Computed properties of Mn4Se3Te (Pmm2)

The starting structure is that of MnSe (P6_3/mmc), with 1/4 of the Se replaced by Te in one ordered arrangement.

How was it computed?
Structure relaxed by PBE in the program GPAW. Also run on that structure: the hybrid r2SCANh (VASP).

Computing times, on virtual CPUs of a shared server
Method | k-points | One run
PBE (GPAW) | 6×4×4 | 2.7 min on 2 CPUs
r2SCAN (VASP) | 6×4×4 | not given
r2SCANh (VASP) | 4×2×2 | not given
One run is the wall time to compute the 8-atom cell from scratch, at fixed geometry with those k-points, plus any analysis of its bands, orbitals and charges, which differs between methods.

Spin-orbit coupling is left out of the properties listed below, though the crystal holds Te. The formation energy's elemental references include antiferromagnetic fcc Mn. Bulk Mn4Se3Te was computed with one antiparallel order, which can lower its symmetry. At its relaxed geometry under PBE, the parallel order ends about 220 meV per magnetic atom higher, and no other order was tried.

What does the calculation predict?
Property | PBE | r2SCANh
Band gap (eV) | 0.00 | 1.68
Formation energy (eV/atom) | −0.322 | n/a
Volume per atom (Å³) | 20.08 | n/a

It has no band gap in PBE. In Quantum ESPRESSO, PBE gives a formation energy of −0.377 eV/atom. Local-orbital PBE in the program CP2K disagrees on the formation energy, giving −0.516 eV/atom.

What is known of its stability?
At 0 K, the machine-learned potential MACE-MPA-0 finds no imaginary vibration in a supercell of 64 atoms.

Where are the atoms?
The crystal is orthorhombic (Pmm2). Its primitive cell in JSON:
{"lattice_angstrom": [[3.8562, 0.0, 0.0], [0.0, 0.0001, -6.2295], [0.0, 6.6868, 0.0]], "species": ["Mn", "Mn", "Mn", "Mn", "Se", "Se", "Se", "Te"], "fractional": [[0.0, 0.7402, 0.9882], [0.0, 0.2598, 0.9882], [0.5, 0.7433, 0.5095], [0.5, 0.2567, 0.5095], [0.5, 0.5, 0.832], [0.0, 0.0, 0.6686], [0.0, 0.5, 0.3374], [0.5, 0.0, 0.1666]]}